Relaxed structures from a DFT study of interstitial F in Cu2O (Pn-3m)

They can include metastable forms and reference structures, such as a clean host or a free molecule. Learned potentials proposed many of the starting structures, and made any amorphous part.

A periodic cell (Cu36FO18, charge -1), relaxed in HSE06:
55
Lattice="0 -4.2466 -8.4931 -8.4931 0 4.2466 -4.2466 8.4931 0" pbc="T T T"
O -3.263 1.188 -7.597
Cu -2.232 0.192 -6.454
Cu -4.302 2.176 -6.437
Cu -4.339 -2.115 -6.28
Cu -6.405 4.247 -6.297
O -1.152 -0.766 -5.328
O -5.349 3.126 -5.261
O -9.352 3.184 -5.292
O -5.454 -1.095 -5.229
Cu -1.961 -2.02 -4.264
Cu -4.316 -0.024 -4.254
Cu -10.544 2.175 -4.326
Cu -2.168 2.16 -4.311
Cu -4.202 4.233 -4.312
Cu -6.751 -2.064 -4.232
Cu -8.537 -0.01 -4.213
Cu -6.393 2.062 -4.173
Cu -8.118 4.173 -4.249
O -3.162 1.027 -3.261
F -9.553 5.316 -3.209
O -6.982 5.258 -3.172
O -7.862 -3.16 -3.13
O -7.449 0.997 -3.091
Cu -2.108 -0.06 -2.198
Cu -4.155 6.362 -2.225
Cu -8.735 -1.96 -2.115
Cu -6.288 -0.041 -2.1
Cu -4.205 2 -2.11
Cu -8.529 2.135 -2.119
Cu -6.121 4.108 -2.081
Cu -10.956 4.211 -2.105
Cu -8.11 6.378 -2.119
O -5.295 7.327 -1.159
O -5.089 -1.056 -1.135
O -9.648 3.226 -1.15
O -5.256 2.964 -0.951
Cu -8.544 4.22 -0.069
Cu -6.349 6.269 -0.074
Cu -10.454 6.41 -0.105
Cu -4.173 0.018 0.03
Cu -0.214 -0.027 -0.017
Cu -2.222 2.183 0.033
Cu -4.26 4.194 -0.015
Cu -8.506 0.114 0.058
Cu -6.382 2.009 0.137
O -11.587 5.369 0.898
O -7.428 5.226 1
O -3.218 1.113 1.158
O -7.445 1.012 1.252
Cu -10.621 4.296 2.027
Cu -6.437 4.195 2.142
Cu -8.409 6.331 2.09
Cu -6.268 -0.034 2.213
Cu -8.559 2.116 2.233
O -9.673 3.243 3.188

A periodic cell (Cu36FO18, net moment 1 μB), relaxed in HSE06:
55
Lattice="0 -4.2466 -8.4931 -8.4931 0 4.2466 -4.2466 8.4931 0" pbc="T T T"
O -3.271 1.222 -7.566
Cu -2.248 0.201 -6.435
Cu -4.317 2.217 -6.415
Cu -4.345 -2.103 -6.293
Cu -6.424 4.268 -6.299
O -1.168 -0.762 -5.309
O -9.311 3.138 -5.314
O -5.444 -1.081 -5.221
O -5.36 3.199 -5.248
Cu -10.54 2.158 -4.332
Cu -2.172 2.159 -4.294
Cu -8.108 4.123 -4.275
Cu -4.195 4.274 -4.267
Cu -6.735 -2.022 -4.203
Cu -1.979 -2.018 -4.248
Cu -8.542 -0.005 -4.217
Cu -4.308 -0.015 -4.246
Cu -6.403 2.119 -4.199
F -9.525 5.09 -3.491
O -3.179 1.042 -3.239
O -7.026 5.206 -3.209
O -7.807 -3.128 -3.088
O -7.44 1.041 -3.137
Cu -2.113 -0.031 -2.18
Cu -8.155 6.339 -2.158
Cu -4.148 6.391 -2.189
Cu -8.721 -1.939 -2.088
Cu -6.302 -0.037 -2.143
Cu -4.21 2.018 -2.084
Cu -8.53 2.125 -2.125
Cu -6.131 4.118 -2.059
Cu -10.934 4.244 -2.066
O -5.126 -1.098 -1.189
O -9.653 3.21 -1.156
O -5.286 7.38 -1.142
O -5.253 2.987 -0.925
Cu -8.528 4.201 -0.095
Cu -6.328 6.292 -0.088
Cu -10.465 6.388 -0.108
Cu -4.21 -0.02 -0.005
Cu -0.168 0.007 0.006
Cu -4.254 4.218 0.01
Cu -8.513 0.112 0.071
Cu -6.378 2.006 0.143
Cu -2.23 2.151 0.052
O -7.393 5.206 0.948
O -11.57 5.378 0.962
O -3.263 1.075 1.152
O -7.43 0.997 1.257
Cu -8.387 6.287 2.04
Cu -6.412 4.197 2.12
Cu -10.608 4.278 2.072
Cu -6.253 -0.071 2.2
Cu -8.549 2.098 2.233
O -9.66 3.204 3.214

A periodic cell (Cu36FO18, charge +1), relaxed in HSE06:
55
Lattice="0 -4.2466 -8.4931 -8.4931 0 4.2466 -4.2466 8.4931 0" pbc="T T T"
F -1.033 -3.155 -7.682
O -3.158 1.018 -7.393
Cu -4.473 -1.953 -6.358
Cu -2.013 -0.036 -6.39
Cu -4.259 2.117 -6.388
Cu -6.651 4.263 -6.353
O -0.837 -1.098 -5.436
O -5.375 3.235 -5.433
O -5.395 -0.784 -5.313
O -9.552 3.191 -5.269
Cu -1.945 -2.103 -4.368
Cu -8.541 0.018 -4.287
Cu -6.391 2.171 -4.332
Cu -4.274 4.229 -4.345
Cu -8.407 4.276 -4.303
Cu -6.178 -2.032 -4.225
Cu -4.261 0.116 -4.178
Cu -10.611 2.114 -4.21
Cu -12.336 4.142 -4.21
Cu -2.103 2.003 -4.104
O -7.384 1.043 -3.274
O -7.296 5.368 -3.305
O -6.953 -3.281 -3.163
O -3.174 1.008 -2.993
Cu -4.127 -2.103 -2.219
Cu -6.339 -0.039 -2.197
Cu -6.335 4.274 -2.182
Cu -4.124 6.35 -2.173
Cu -8.112 -2.177 -2.143
Cu -8.415 2.002 -2.099
Cu -1.987 -0.053 -2.048
Cu -4.276 2.105 -2.003
Cu -10.32 4.095 -2.047
O -5.259 -1.122 -1.155
O -5.387 3.204 -1.027
O -5.059 7.43 -1.034
O -9.446 2.959 -0.921
Cu -10.574 6.309 -0.097
Cu -6.271 6.42 -0.088
Cu -8.427 -0.012 -0.005
Cu -4.401 0.002 -0.008
Cu -6.464 2.15 0.047
Cu -2.469 2.238 0.017
Cu -8.465 4.208 0.007
Cu -4.259 4.221 0.033
O -7.478 5.462 0.915
O -11.658 5.258 0.956
O -3.541 1.131 1.119
O -7.49 1.082 1.152
Cu -10.676 4.232 2.107
Cu -6.48 4.43 2.061
Cu -8.506 6.475 2.057
Cu -6.402 0.016 2.191
Cu -8.587 2.169 2.17
O -9.694 3.196 3.241

A periodic cell (Cu36FO18, net moment 1 μB), relaxed in DD-RSH-CAM:
55
Lattice="0 -4.2466 -8.4931 -8.4931 0 4.2466 -4.2466 8.4931 0" pbc="T T T"
F -0.99 -3.34 -7.742
O -3.163 1.058 -7.395
Cu -2.038 -0.034 -6.401
Cu -4.252 2.127 -6.367
Cu -4.414 -1.968 -6.345
Cu -6.629 4.258 -6.332
O -0.888 -1.085 -5.411
O -5.374 3.207 -5.398
O -5.362 -0.816 -5.312
O -9.58 3.193 -5.268
Cu -1.985 -2.101 -4.347
Cu -8.538 -0.008 -4.272
Cu -6.387 2.151 -4.296
Cu -4.281 4.227 -4.332
Cu -8.424 4.269 -4.271
Cu -6.198 -2.045 -4.242
Cu -4.229 0.097 -4.196
Cu -10.62 2.118 -4.22
Cu -12.36 4.139 -4.25
Cu -2.089 2.028 -4.134
O -7.405 1.031 -3.255
O -7.325 5.379 -3.27
O -7.006 -3.29 -3.183
O -3.167 1.033 -3.034
Cu -4.14 -2.095 -2.177
Cu -6.341 -0.021 -2.178
Cu -6.341 4.286 -2.179
Cu -4.153 6.336 -2.183
Cu -8.171 -2.156 -2.143
Cu -8.417 2.025 -2.1
Cu -4.279 2.126 -2.057
Cu -10.341 4.115 -2.057
Cu -2.015 -0.024 -2.045
O -5.276 -1.103 -1.135
O -5.37 3.22 -1.054
O -5.081 7.426 -1.053
O -9.436 3.003 -0.935
Cu -10.583 6.335 -0.065
Cu -6.289 6.429 -0.06
Cu -8.426 -0.011 -0.009
Cu -4.393 0.019 -0.002
Cu -6.417 2.145 0.029
Cu -2.446 2.24 -0.01
Cu -8.448 4.229 0.011
Cu -4.257 4.26 0.008
O -11.664 5.257 0.963
O -7.471 5.45 0.963
O -7.463 1.083 1.134
O -3.505 1.123 1.123
Cu -10.648 4.24 2.099
Cu -6.44 4.415 2.074
Cu -8.534 6.439 2.086
Cu -6.381 0.017 2.161
Cu -8.544 2.153 2.173
O -9.652 3.191 3.208

A periodic cell (Cu36FO18, charge -1), relaxed in DD-RSH-CAM:
55
Lattice="0 -4.2466 -8.4931 -8.4931 0 4.2466 -4.2466 8.4931 0" pbc="T T T"
O -3.248 1.185 -7.572
Cu -2.219 0.178 -6.44
Cu -4.306 2.162 -6.428
Cu -4.325 -2.113 -6.277
Cu -6.395 4.246 -6.305
O -5.452 -1.078 -5.257
O -1.14 -0.785 -5.319
O -5.346 3.126 -5.266
O -9.365 3.172 -5.306
Cu -1.967 -2.025 -4.26
Cu -4.315 -0.036 -4.255
Cu -2.167 2.131 -4.293
Cu -10.549 2.182 -4.315
Cu -4.219 4.238 -4.299
Cu -6.725 -2.069 -4.237
Cu -8.537 0.004 -4.218
Cu -6.387 2.059 -4.184
Cu -8.141 4.177 -4.248
O -3.179 1.018 -3.249
F -9.553 5.312 -3.219
O -6.985 5.258 -3.17
O -7.862 -3.162 -3.139
O -7.444 1.004 -3.1
Cu -2.116 -0.051 -2.187
Cu -4.167 6.364 -2.219
Cu -8.72 -1.97 -2.108
Cu -6.294 -0.04 -2.101
Cu -4.207 2.012 -2.107
Cu -8.526 2.131 -2.119
Cu -6.133 4.115 -2.074
Cu -10.935 4.221 -2.107
Cu -8.143 6.371 -2.119
O -5.307 7.337 -1.157
O -5.108 -1.046 -1.113
O -9.655 3.196 -1.134
O -5.245 2.988 -0.952
Cu -8.544 4.21 -0.083
Cu -6.357 6.283 -0.071
Cu -10.477 6.404 -0.106
Cu -4.176 0.028 0.04
Cu -0.205 -0.029 -0.025
Cu -2.2 2.179 0.034
Cu -4.245 4.209 -0.012
Cu -8.498 0.105 0.06
Cu -6.372 2.023 0.125
O -11.594 5.361 0.915
O -7.439 5.23 0.981
O -7.435 1.022 1.236
O -3.209 1.117 1.159
Cu -10.62 4.291 2.04
Cu -6.432 4.21 2.113
Cu -8.418 6.326 2.077
Cu -6.277 -0.028 2.216
Cu -8.553 2.121 2.21
O -9.653 3.24 3.184

A periodic cell (Cu36FO18, net moment 1 μB), relaxed in DD-RSH-CAM:
55
Lattice="0 -4.2466 -8.4931 -8.4931 0 4.2466 -4.2466 8.4931 0" pbc="T T T"
O -3.268 1.21 -7.546
Cu -2.233 0.188 -6.427
Cu -4.318 2.201 -6.408
Cu -4.332 -2.105 -6.3
Cu -6.409 4.264 -6.329
O -1.147 -0.785 -5.314
O -9.326 3.15 -5.307
O -5.367 3.193 -5.26
O -5.427 -1.075 -5.246
Cu -10.553 2.162 -4.321
Cu -2.172 2.15 -4.283
Cu -8.134 4.134 -4.266
Cu -4.201 4.265 -4.266
Cu -6.711 -2.027 -4.215
Cu -1.982 -2.024 -4.249
Cu -8.524 0.001 -4.223
Cu -4.313 -0.014 -4.247
Cu -6.39 2.106 -4.207
F -9.526 5.089 -3.479
O -3.184 1.034 -3.235
O -7.04 5.207 -3.207
O -7.8 -3.134 -3.101
O -7.432 1.052 -3.136
Cu -6.301 -0.043 -2.151
Cu -2.116 -0.026 -2.172
Cu -8.192 6.331 -2.16
Cu -4.157 6.391 -2.183
Cu -8.702 -1.955 -2.091
Cu -4.208 2.023 -2.086
Cu -8.526 2.12 -2.113
Cu -6.138 4.116 -2.066
Cu -10.916 4.247 -2.065
O -5.146 -1.098 -1.168
O -9.65 3.196 -1.143
O -5.293 7.379 -1.139
O -5.242 3 -0.935
Cu -8.542 4.205 -0.081
Cu -6.342 6.307 -0.073
Cu -10.484 6.376 -0.101
Cu -4.202 -0.02 -0.009
Cu -0.181 0.009 0.008
Cu -2.209 2.145 0.04
Cu -4.246 4.221 0.01
Cu -8.504 0.106 0.065
Cu -6.369 2.018 0.13
O -7.411 5.221 0.961
O -11.584 5.37 0.976
O -3.255 1.079 1.142
O -7.431 1.015 1.24
Cu -6.414 4.211 2.12
Cu -10.606 4.277 2.073
Cu -8.395 6.305 2.055
Cu -6.268 -0.056 2.198
Cu -8.544 2.109 2.22
O -9.644 3.212 3.208

A periodic cell (Cu36FO18, charge +1), relaxed in DD-RSH-CAM:
55
Lattice="0 -4.2466 -8.4931 -8.4931 0 4.2466 -4.2466 8.4931 0" pbc="T T T"
F -1.069 -3.254 -8.129
O -3.157 1.054 -7.445
Cu -2.066 -0.003 -6.387
Cu -4.268 2.112 -6.411
Cu -6.599 4.323 -6.384
Cu -4.426 -1.953 -6.29
Cu -6.425 0.13 -6.333
O -5.392 3.219 -5.46
O -0.933 -1.091 -5.417
O -9.547 3.225 -5.278
O -5.359 -0.84 -5.201
Cu -4.274 4.213 -4.405
Cu -2.015 -2.111 -4.331
Cu -8.524 0.043 -4.251
Cu -6.38 2.174 -4.312
Cu -8.42 4.29 -4.261
Cu -6.243 -2.074 -4.172
Cu -10.608 2.162 -4.23
Cu -12.382 4.035 -4.249
Cu -4.193 0.102 -4.132
O -7.123 -3.342 -3.195
O -7.387 1.072 -3.233
O -7.326 5.36 -3.225
O -3.087 1.035 -2.997
Cu -8.275 -2.187 -2.172
Cu -4.156 -2.1 -2.156
Cu -6.353 -0.013 -2.163
Cu -4.128 6.263 -2.231
Cu -1.954 -0.1 -2.055
Cu -8.406 2.066 -2.087
Cu -10.383 4.143 -2.055
Cu -6.331 4.249 -2.147
Cu -4.222 2.115 -2.031
O -5.265 -1.07 -1.118
O -5.055 7.299 -1.054
O -5.35 3.166 -1.025
O -9.44 3.053 -0.943
Cu -10.575 6.328 -0.106
Cu -6.267 6.335 -0.053
Cu -8.472 -0.015 -0.002
Cu -4.365 0.062 0.003
Cu -6.446 2.124 0.049
Cu -2.427 2.323 0.031
Cu -8.435 4.229 0.046
Cu -4.237 4.217 0.006
Cu -10.54 2.043 0.123
O -11.643 5.218 0.886
O -7.433 5.408 1.027
O -3.478 1.23 1.096
O -7.505 1.074 1.151
Cu -10.64 4.253 2.067
Cu -8.49 6.462 2.1
Cu -6.396 0.032 2.178
Cu -8.571 2.19 2.187
O -9.678 3.257 3.25
